Relaxed structures: CoPd2NiGe4

Biaxial strain was applied to CoPd2NiGe4 in the (001) plane. Positive strain is tensile. Indices refer to the conventional cell of the ordered crystal (Pm). The atoms and the rest of the lattice relaxed, so that the only stress is the imposed one.

CoPd2NiGe4 (Pm), -0.5% biaxial strain in the (001) plane, relaxed in PBE (GPAW):
{"group": "Pm", "cell": {"a": 5.585, "b": 3.43, "c": 6.215, "beta": 90.04}, "sites": [["Co", "1b", 0.9961, 0.5, 0.1964], ["Ge", "1a", 0.1863, 0, 0.3992], ["Ge", "1a", 0.6981, 0, 0.1035], ["Ge", "1b", 0.3125, 0.5, 0.9432], ["Ge", "1b", 0.8173, 0.5, 0.5551], ["Ni", "1b", 0.4931, 0.5, 0.3046], ["Pd", "1a", 0.4982, 0, 0.6851], ["Pd", "1a", 0.9985, 0, 0.813]]}

CoPd2NiGe4 (Pm), -1% biaxial strain in the (001) plane, relaxed in PBE (GPAW):
{"group": "Pm", "cell": {"a": 5.557, "b": 3.413, "c": 6.249, "beta": 90.04}, "sites": [["Co", "1b", 0.996, 0.5, 0.1966], ["Ge", "1a", 0.1865, 0, 0.3998], ["Ge", "1a", 0.698, 0, 0.1027], ["Ge", "1b", 0.3128, 0.5, 0.9443], ["Ge", "1b", 0.8174, 0.5, 0.5542], ["Ni", "1b", 0.4931, 0.5, 0.3044], ["Pd", "1a", 0.4979, 0, 0.6854], ["Pd", "1a", 0.9982, 0, 0.8126]]}

CoPd2NiGe4 (Pm), -1.5% biaxial strain in the (001) plane, relaxed in PBE (GPAW):
{"group": "Pm", "cell": {"a": 5.529, "b": 3.395, "c": 6.283, "beta": 90.05}, "sites": [["Co", "1b", 0.996, 0.5, 0.1969], ["Ge", "1a", 0.1868, 0, 0.4004], ["Ge", "1a", 0.698, 0, 0.1018], ["Ge", "1b", 0.3131, 0.5, 0.9453], ["Ge", "1b", 0.8175, 0.5, 0.5533], ["Ni", "1b", 0.4932, 0.5, 0.3043], ["Pd", "1a", 0.4976, 0, 0.6856], ["Pd", "1a", 0.9978, 0, 0.8123]]}

CoPd2NiGe4 (Pm), -1.5% biaxial strain in the (001) plane, other dimensions held, relaxed in PBE (GPAW):
{"group": "Pm", "cell": {"a": 5.529, "b": 3.395, "c": 6.182, "beta": 90.03}, "sites": [["Co", "1b", 0.9949, 0.5, 0.1952], ["Ge", "1a", 0.1853, 0, 0.3996], ["Ge", "1a", 0.6964, 0, 0.1027], ["Ge", "1b", 0.3142, 0.5, 0.9442], ["Ge", "1b", 0.8185, 0.5, 0.5543], ["Ni", "1b", 0.492, 0.5, 0.3059], ["Pd", "1a", 0.4992, 0, 0.6849], ["Pd", "1a", 0.9994, 0, 0.8131]]}
